Relaxed structures: Pd4AuIn3

One point defect at a time was put into Pd4AuIn3: Au-on-Pd antisite; Au-on-In antisite (site 2 of 3). The perfect cell has 32 atoms. Its lattice was held, and the atoms relaxed.

A neutral Au-on-Pd antisite in Pd4AuIn3 (P4/mmm), 32-atom cell, relaxed in r2SCAN (doubtful: the result may have an error that comes from the set-up or the analysis):
32
Lattice="0 0 -9.0217 -9.0217 0 0 -4.5108 6.7039 4.5108" pbc="T T T"
Pd -6.772 1.727 -6.764
Pd -2.25 1.727 -6.764
Au -9.022 0.014 -6.726
In -4.511 3.366 -6.745
Au -4.511 1.537 -4.511
Pd -9.022 1.796 -4.511
In -6.748 3.376 -4.511
In -2.274 3.376 -4.511
Pd -9.022 4.948 -4.511
Pd -4.511 5.077 -4.511
Au -9.022 0.014 -2.295
Pd -6.772 1.727 -2.258
Pd -2.25 1.727 -2.258
In -4.511 3.366 -2.277
Pd -11.29 4.982 -2.257
Pd -6.754 4.982 -2.257
Au -9.022 6.68 -2.329
In -9.022 3.365 -2.234
In -6.732 0.013 0
In -2.289 0.013 0
Pd -9.022 1.681 0
Pd -4.511 1.779 0
In -11.247 3.347 0
In -6.797 3.347 0
Pd -4.511 4.906 0
Pd -9.022 5.036 0
In -11.389 6.672 0
In -6.655 6.672 0
In -9.022 3.365 2.234
Pd -11.29 4.982 2.257
Pd -6.754 4.982 2.257
Au -9.022 6.68 2.329

A neutral Au-on-Pd antisite in Pd4AuIn3 (P4/mmm), 32-atom cell, relaxed in PBEsol (doubtful: the result may have an error that comes from the set-up or the analysis):
32
Lattice="0 0 -8.9515 -8.9515 0 0 -4.4758 6.6689 4.4758" pbc="T T T"
Au -8.951 0.01 -6.668
Pd -6.719 1.708 -6.71
Pd -2.233 1.708 -6.71
In -4.476 3.349 -6.688
Au -4.476 1.526 -4.476
Pd -8.952 1.788 -4.476
In -6.691 3.359 -4.476
In -2.26 3.359 -4.476
Pd -8.952 4.919 -4.476
Pd -4.476 5.064 -4.476
Au -8.951 0.01 -2.283
In -4.476 3.349 -2.263
Au -8.952 6.649 -2.313
Pd -6.719 1.708 -2.242
Pd -2.233 1.708 -2.242
In -8.951 3.345 -2.21
Pd -11.198 4.965 -2.24
Pd -6.705 4.965 -2.24
In -6.672 0.012 0
In -2.279 0.012 0
Pd -8.951 1.648 0
Pd -4.476 1.773 0
In -11.152 3.329 0
In -6.751 3.329 0
Pd -4.476 4.876 0
Pd -8.952 5.033 0
In -11.304 6.638 0
In -6.599 6.638 0
In -8.951 3.345 2.21
Pd -11.198 4.965 2.24
Pd -6.705 4.965 2.24
Au -8.952 6.649 2.313

A neutral Au-on-In antisite (site 2 of 3) in Pd4AuIn3 (P4/mmm), 32-atom cell, relaxed in r2SCAN (doubtful: the result may have an error that comes from the set-up or the analysis):
{"group": "I4/mmm", "cell": {"a": 9.022, "c": 13.408}, "sites": [["Au", "2a", 0, 0, 0], ["Au", "8h", 0.2489, 0.2489, 0], ["In", "2b", 0, 0, 0.5], ["In", "4c", 0, 0.5, 0], ["In", "4d", 0, 0.5, 0.25], ["In", "4e", 0, 0, 0.2433], ["In", "8f", 0.25, 0.25, 0.25], ["Pd", "16n", 0, 0.247, 0.3713], ["Pd", "16n", 0, 0.2547, 0.1279]]}

A neutral Au-on-In antisite (site 2 of 3) in Pd4AuIn3 (P4/mmm), 32-atom cell, relaxed in PBEsol (doubtful: the result may have an error that comes from the set-up or the analysis):
{"group": "I4/mmm", "cell": {"a": 8.952, "c": 13.338}, "sites": [["Au", "2a", 0, 0, 0], ["Au", "8h", 0.2486, 0.2486, 0], ["In", "2b", 0, 0, 0.5], ["In", "4c", 0, 0.5, 0], ["In", "4d", 0, 0.5, 0.25], ["In", "4e", 0, 0, 0.2439], ["In", "8f", 0.25, 0.25, 0.25], ["Pd", "16n", 0, 0.2474, 0.372], ["Pd", "16n", 0, 0.2537, 0.1272]]}
